Relaxed structures: Nb2W2S3Se5

In Nb2W2S3Se5, every W atom was replaced by Mo, Sn or Re. Each began in the structure of Nb2W2S3Se5, and the atoms and the lattice relaxed within its symmetry.

Nb2Mo2S3Se5 (P3m1), relaxed in PBE+D3(BJ) (GPAW):
{"group": "P3m1", "cell": {"a": 3.298, "c": 24.809}, "sites": [["Mo", "1a", 0, 0, 0.3783], ["Mo", "1b", "1/3", "2/3", 0.1211], ["Nb", "1a", 0, 0, 0.8724], ["Nb", "1b", "1/3", "2/3", 0.6254], ["S", "1a", 0, 0, 0.0605], ["S", "1b", "1/3", "2/3", 0.4388], ["S", "1b", "1/3", "2/3", 0.8105], ["Se", "1a", 0, 0, 0.1888], ["Se", "1a", 0, 0, 0.5557], ["Se", "1a", 0, 0, 0.6949], ["Se", "1b", "1/3", "2/3", 0.3106], ["Se", "1b", "1/3", "2/3", 0.9429]]}
